Relaxed structures: TiSiC2

One point defect at a time was put into TiSiC2: C vacancy (next to 3 Si and 1 Ti); C-on-Si antisite. The perfect cell has 32 atoms. Its lattice was held, and the atoms relaxed.

A neutral C vacancy (next to 3 Si and 1 Ti) in TiSiC2 (P63mc), 32-atom cell, spin-polarized, relaxed in PBEsol (VASP):
{"group": "P3m1", "cell": {"a": 6.443, "c": 10.288}, "sites": [["C", "1a", 0, 0, 0.2558], ["C", "1b", "1/3", "2/3", 0.9929], ["C", "1c", "2/3", "1/3", 0.7556], ["C", "3d", 0.0022, 0.5011, 0.2614], ["C", "3d", 0.1729, 0.3459, 0.753], ["C", "3d", 0.3298, 0.1649, 0.4913], ["C", "3d", 0.3325, 0.1663, 0.9882], ["Si", "1a", 0, 0, 0.4383], ["Si", "1c", "2/3", "1/3", 0.9372], ["Si", "3d", 0.1685, 0.3369, 0.9359], ["Si", "3d", 0.5043, 0.0087, 0.4428], ["Ti", "1b", "1/3", "2/3", 0.1947], ["Ti", "1b", "1/3", "2/3", 0.6635], ["Ti", "3d", 0.3326, 0.1663, 0.6947], ["Ti", "3d", 0.3337, 0.1668, 0.193]]}

A neutral C-on-Si antisite in TiSiC2 (P63mc), 32-atom cell, relaxed in PBEsol (VASP):
{"group": "P3m1", "cell": {"a": 6.443, "c": 10.288}, "sites": [["C", "1a", 0, 0, 0.7848], ["C", "1a", 0, 0, 0.9313], ["C", "1b", "1/3", "2/3", 0.2532], ["C", "1c", "2/3", "1/3", 0.4857], ["C", "1c", "2/3", "1/3", 0.9905], ["C", "3d", 0.1521, 0.3042, 0.9823], ["C", "3d", 0.166, 0.3321, 0.4925], ["C", "3d", 0.3301, 0.165, 0.2556], ["C", "3d", 0.5007, 0.0015, 0.7543], ["Si", "1b", "1/3", "2/3", 0.4394], ["Si", "3d", 0.3316, 0.1658, 0.4384], ["Si", "3d", 0.5035, 0.0071, 0.9359], ["Ti", "1c", "2/3", "1/3", 0.1963], ["Ti", "1c", "2/3", "1/3", 0.6892], ["Ti", "3d", 0.1641, 0.3283, 0.699], ["Ti", "3d", 0.1655, 0.331, 0.1879]]}
